Relaxed structures: ScPdZn

Films of ScPdZn with (100) faces were cut to different thicknesses. Each has the bulk's composition, and bare surfaces. Indices refer to the conventional cell of the ordered crystal (Cmcm). The in-plane lattice was held at the bulk's, and all atoms relaxed.

ScPdZn (Cmcm), relaxed in PBEsol:
{"group": "Cmcm", "cell": {"a": 4.261, "b": 9.009, "c": 5.213}, "sites": [["Pd", "4c", 0, 0.4037, 0.25], ["Sc", "4c", 0, 0.2928, 0.75], ["Zn", "4a", 0, 0, 0]]}

The (100) surface of ScPdZn (Cmcm), 4.3 Å film, relaxed in PBEsol:
12
Lattice="9.009 0 0 0 5.2125 0 0 0 15.1306" pbc="T T F"
Zn 4.504 0 6.543
Zn 4.504 2.606 6.543
Pd 0.972 1.303 6.561
Sc 7.234 1.303 6.62
Sc 1.775 3.909 6.62
Pd 8.037 3.909 6.561
Sc 2.729 1.303 8.511
Sc 6.28 3.909 8.511
Zn 0 0 8.588
Pd 5.476 1.303 8.57
Zn 0 2.606 8.588
Pd 3.533 3.909 8.57

The (100) surface of ScPdZn (Cmcm), 6.4 Å film, relaxed in PBEsol:
18
Lattice="9.009 0 0 0 5.2125 0 0 0 17.2613" pbc="T T F"
Zn 4.504 0 6.565
Pd 0.918 1.303 6.579
Sc 7.223 1.303 6.564
Zn 4.504 2.606 6.565
Sc 1.786 3.909 6.564
Pd 8.091 3.909 6.579
Zn 0 0 8.631
Sc 2.647 1.303 8.631
Pd 5.456 1.303 8.631
Zn 0 2.606 8.631
Pd 3.553 3.909 8.631
Sc 6.362 3.909 8.631
Zn 4.504 0 10.696
Pd 0.918 1.303 10.682
Sc 7.223 1.303 10.697
Zn 4.504 2.606 10.696
Sc 1.786 3.909 10.697
Pd 8.091 3.909 10.682

The (100) surface of ScPdZn (Cmcm), 8.5 Å film, relaxed in PBEsol:
24
Lattice="9.009 0 0 0 5.2125 0 0 0 19.3919" pbc="T T F"
Zn 4.504 0 6.524
Zn 4.504 2.606 6.524
Pd 0.873 1.303 6.611
Sc 7.184 1.303 6.553
Sc 1.825 3.909 6.553
Pd 8.136 3.909 6.611
Sc 2.648 1.303 8.596
Pd 5.439 1.303 8.617
Pd 3.57 3.909 8.617
Sc 6.361 3.909 8.596
Zn 0 0 8.679
Zn 0 2.606 8.679
Zn 4.504 0 10.713
Zn 4.504 2.606 10.713
Pd 0.934 1.303 10.775
Sc 7.153 1.303 10.795
Sc 1.856 3.909 10.795
Pd 8.075 3.909 10.775
Sc 2.68 1.303 12.839
Pd 5.377 1.303 12.781
Pd 3.632 3.909 12.781
Sc 6.329 3.909 12.839
Zn 0 0 12.868
Zn 0 2.606 12.868
